Relaxed structures from a DFT study of interstitial Si in As2Se3 (P21/c)

They can include metastable forms and reference structures, such as a clean host or a free molecule. Learned potentials proposed many of the starting structures, and made any amorphous part.

A periodic cell (As24Se36Si), relaxed in DD-RSH-CAM:
61
Lattice="0 9.9959 0 0.1042 0 12.0943 12.9675 0 0.0064" pbc="T T T"
As 12.468 6.758 0.026
As 8.079 6.739 0.097
As 3.589 6.731 0.173
Se 8.748 8.74 1.215
Se 12.845 8.784 1.231
Se 4.52 8.664 1.296
Se 2.039 1.966 1.4
Se 6.385 1.954 1.41
Se 10.69 2.186 1.391
Se 6.591 5.643 1.728
Se 10.912 5.831 1.708
Se 2.08 5.949 1.899
As 10.49 7.941 2.677
Si 5.653 7.411 2.837
As 1.505 8.05 2.896
As 0.688 3.003 3.123
As 4.973 2.953 3.106
As 9.433 3.335 3.121
Se 8.837 1.216 4.023
Se 4.379 0.862 4.127
Se 12.972 0.934 4.143
As 7.286 8.589 4.087
Se 8.871 6.863 4.466
Se 4.278 6.842 4.591
Se 0.16 7.039 4.603
Se 2.244 3.725 4.812
Se 6.454 3.807 4.796
Se 11.077 3.957 4.751
As 2.861 1.671 5.843
As 7.254 1.796 5.765
As 11.48 1.873 5.824
As 5.758 8.167 6.068
As 10.188 8.21 6.171
As 1.585 8.258 6.25
Se 6.348 6.165 7.246
Se 10.781 6.18 7.239
Se 2.05 6.202 7.338
Se 8.558 2.97 7.443
Se 4.241 2.831 7.466
Se 12.935 2.947 7.461
Se 8.508 8.984 7.714
Se 12.871 9.087 7.826
Se 3.889 9.198 8.018
As 7.976 6.914 8.835
As 12.381 6.991 8.86
As 3.586 7.114 8.988
As 2.885 1.816 9.21
As 7.2 1.916 9.167
As 11.532 1.967 9.176
Se 2.398 3.985 10.237
Se 6.56 3.989 10.185
Se 10.932 4.069 10.161
Se 11.036 7.95 10.643
Se 6.733 7.934 10.659
Se 4.508 1.073 10.828
Se 0.099 1.196 10.849
Se 8.783 1.194 10.841
Se 2.192 7.959 10.838
As 9.371 3.267 11.844
As 5.055 3.119 11.903
As 0.814 3.22 11.882

A periodic cell (As24Se36Si, charge +4), relaxed in DD-RSH-CAM:
61
Lattice="0 9.9959 0 0.1042 0 12.0943 12.9675 0 0.0064" pbc="T T T"
Si 2.149 9.993 0.021
As 3.708 6.756 0.108
As 8.031 6.774 0.183
As 12.541 6.88 0.158
Se 4.263 8.871 1.078
Se 8.655 8.809 1.229
Se 0.318 8.897 1.377
Se 2.069 1.901 1.458
Se 6.196 1.987 1.475
Se 10.556 1.983 1.509
Se 6.302 6.049 1.759
Se 2.311 5.848 1.865
Se 11.055 6.084 1.877
As 5.911 8.094 2.886
As 10.236 8.114 2.887
As 1.892 7.897 3.021
As 4.849 3.005 3.227
As 9.256 3.049 3.223
As 0.209 2.965 3.387
Se 4.236 0.923 4.245
Se 12.858 0.777 4.298
Se 8.676 0.988 4.268
Se 8.929 7.016 4.588
Se 4.589 7.055 4.591
Se 0.378 7.042 4.663
Se 11.057 3.745 4.79
Se 1.915 3.775 4.862
Se 6.419 3.81 4.86
As 2.651 1.736 5.878
As 7.097 1.794 5.924
As 11.391 1.664 5.996
As 6.007 8.326 6.14
As 10.306 8.194 6.22
As 1.782 8.251 6.261
Se 2.523 6.213 7.274
Se 10.984 6.179 7.286
Se 6.338 6.244 7.352
Se 4.057 2.944 7.477
Se 12.806 2.936 7.548
Se 8.474 2.969 7.56
Se 4.546 9.21 7.845
Se 8.724 8.999 7.875
Se 0.199 9.066 7.895
As 4.238 7.018 8.744
As 8.144 6.941 8.921
As 12.553 6.984 8.921
As 2.538 2.092 9.117
As 11.479 1.901 9.247
As 7.161 1.872 9.259
Se 6.344 3.904 10.267
Se 2.111 4.138 10.277
Se 11.092 3.939 10.384
Se 6.845 8.005 10.636
Se 11.201 8.002 10.67
Se 2.355 8.095 10.681
Se 4.102 1.095 10.767
Se 8.744 1.177 10.915
Se 0.163 1.124 11.06
As 4.859 3.111 11.988
As 0.708 3.241 12.033
As 9.367 3.211 11.964

A periodic cell (As24Se36Si, charge +3, net moment 1 μB), relaxed in DD-RSH-CAM:
61
Lattice="0 9.9959 0 0.1042 0 12.0943 12.9675 0 0.0064" pbc="T T T"
Si 2.154 9.99 0.02
As 3.741 6.781 0.156
As 8.049 6.774 0.178
As 12.495 6.834 0.166
Se 4.294 8.886 1.149
Se 8.677 8.808 1.226
Se 0.23 8.844 1.366
Se 2.006 2.001 1.514
Se 6.214 2.013 1.477
Se 10.576 2.007 1.5
Se 6.377 6.016 1.795
Se 2.298 5.862 1.871
Se 11 6.031 1.876
As 5.941 8.068 2.899
As 10.252 8.086 2.884
As 1.815 7.91 3.003
As 4.861 3.039 3.22
As 9.249 3.049 3.226
As 0.337 2.981 3.32
Se 4.239 0.95 4.22
Se 12.902 0.828 4.268
Se 8.655 0.975 4.253
Se 4.6 7.046 4.604
Se 8.914 7.035 4.595
Se 0.339 7.009 4.665
Se 10.945 3.766 4.83
Se 1.967 3.795 4.867
Se 6.43 3.813 4.869
As 2.691 1.761 5.885
As 7.093 1.784 5.92
As 11.397 1.7 5.953
As 10.307 8.204 6.223
As 6 8.29 6.185
As 1.742 8.228 6.254
Se 2.47 6.194 7.271
Se 6.441 6.224 7.317
Se 10.969 6.176 7.276
Se 12.795 2.945 7.537
Se 4.094 2.98 7.475
Se 8.485 2.952 7.549
Se 0.193 9.039 7.919
Se 8.741 9.01 7.888
Se 4.501 9.164 7.874
As 4.106 7.008 8.813
As 8.146 6.939 8.918
As 12.539 6.95 8.924
As 2.617 2.081 9.136
As 11.454 1.922 9.238
As 7.146 1.903 9.259
Se 6.398 3.955 10.271
Se 2.131 4.13 10.267
Se 11.021 3.969 10.35
Se 2.421 7.991 10.627
Se 6.824 7.982 10.646
Se 11.184 7.976 10.665
Se 4.199 1.147 10.776
Se 8.722 1.181 10.918
Se 0.134 1.103 10.989
As 0.688 3.208 11.98
As 4.901 3.158 11.981
As 9.348 3.214 11.969
